SrTiNiAs2 (C2)

This crystal was built from SrTiNiAs2 (I-4m2) by rearranging the Ti and Ni atoms into a pattern of space group C2.

How was it computed?
Structure relaxed by r2SCAN in the program VASP. Relaxed separately: PBEsol (VASP) and the machine-learned potential MACE-MPA-0.

Computing times, on virtual CPUs of a shared Intel Xeon server
Method | k-points | One run
r2SCAN (VASP) | 7×7×7 | 40 min on 16 CPUs
PBEsol (VASP) | 7×7×7 | 12 min on 16 CPUs
MACE-MPA-0 | n/a | under 1 s on 1 CPU
One run is the wall time to compute the 15-atom cell from scratch, at fixed geometry with those k-points, plus any analysis of its bands, orbitals and charges, which differs between methods.

r2SCAN tends to overstate a metal's moments. The spins were started parallel, and another order may lie lower.

Where are the atoms?
data_SrTiNiAs2
_symmetry_space_group_name_H-M 'C2'
_symmetry_Int_Tables_number 5
_cell_length_a 5.689
_cell_length_b 16.885
_cell_length_c 6.988
_cell_angle_alpha 90
_cell_angle_beta 114.01
_cell_angle_gamma 90
loop_
_atom_site_label
_atom_site_fract_x
_atom_site_fract_y
_atom_site_fract_z
Ti1 0 0.0824 0.5
Ti2 0 0.4157 0.5
Ni1 0 0.748 0.5
Ti3 0 0.5882 0.5
Ni2 0 0.9187 0.5
Ni3 0 0.2469 0.5
As1 0.1351 0.4973 0.2627
As2 0.1365 0.8309 0.2909
As3 0.1288 0.1716 0.2694
Sr1 0 0.9954 0
Sr2 0 0.3303 0
Sr3 0 0.675 0

What does the calculation predict?
Method | Formation energy (eV/atom) | Spin moment per atom (μB) | Volume per atom (Å³) | Bulk modulus (GPa)
r2SCAN | −0.916 | 0.06 | 20.44 | n/a
PBEsol | −0.812 | 0.01 | 19.65 | n/a
MACE-MPA-0 | −0.792 | n/a | 20.52 | 55

It has no band gap in r2SCAN, and the states at the Fermi level are mainly Ni d and Ti d.

What is known of its stability?
At 0 K, MACE-MPA-0 finds no imaginary vibration in a supercell of 60 atoms. In r2SCAN another ordering, of space group I-4m2, lies 102 meV/atom lower.